Relaxed structures: HfVB2

Films of HfVB2 were cut with (100) or (110) faces. Each has the bulk's composition, and bare surfaces. Indices refer to the conventional cell of the ordered crystal (Pmn21). The in-plane lattice was held at the bulk's, and all atoms relaxed.

The (100) surface of HfVB2 (Pmn21), 9.2 Å film, relaxed in PBEsol:
24
Lattice="6.0784 0 0 0 4.6196 0 0 0 20.6767" pbc="T T F"
Hf 2.493 2.784 6.377
B 1.557 0.396 6.608
B 4.892 2.031 6.554
V 5.682 4.086 6.655
Hf 3.54 0.555 7.967
V 0.393 1.728 8.017
B 4.46 2.835 8.052
B 1.231 4.112 8.053
B 1.586 0.451 9.576
B 4.837 1.884 9.567
Hf 2.522 2.835 9.583
V 5.675 4.019 9.57
Hf 3.557 0.526 11.094
V 0.403 1.71 11.107
B 4.493 2.761 11.1
B 1.241 4.193 11.11
B 1.618 0.525 12.624
B 4.847 1.802 12.624
Hf 2.538 2.865 12.71
V 5.686 4.038 12.659
V 0.397 1.776 14.022
B 4.522 2.706 14.068
B 1.187 4.341 14.123
Hf 3.585 0.474 14.3

The (110) surface of HfVB2 (Pmn21), 8.2 Å film, relaxed in PBEsol:
24
Lattice="4.6196 0 0 0 6.8097 0 0 0 20.9594" pbc="T T F"
B 1.843 1.577 6.76
V 4.102 1.097 7.089
Hf 0.562 3.528 7.204
B 2.79 2.774 7.708
B 0.431 6.09 7.854
Hf 2.837 5.304 8.08
V 1.719 1.022 8.732
B 4.191 0.262 9.051
B 1.892 3.193 9.201
V 4.043 2.422 9.583
Hf 0.532 5.006 9.976
B 2.777 4.2 10.373
B 0.467 0.647 10.586
Hf 2.842 6.65 10.983
V 1.733 2.424 11.376
B 4.202 1.654 11.758
B 1.881 4.584 11.908
V 4.029 3.824 12.227
Hf 0.527 6.352 12.88
B 2.741 5.566 13.105
B 0.48 2.072 13.251
Hf 2.871 1.319 13.755
V 1.792 3.749 13.87
B 4.152 3.269 14.2
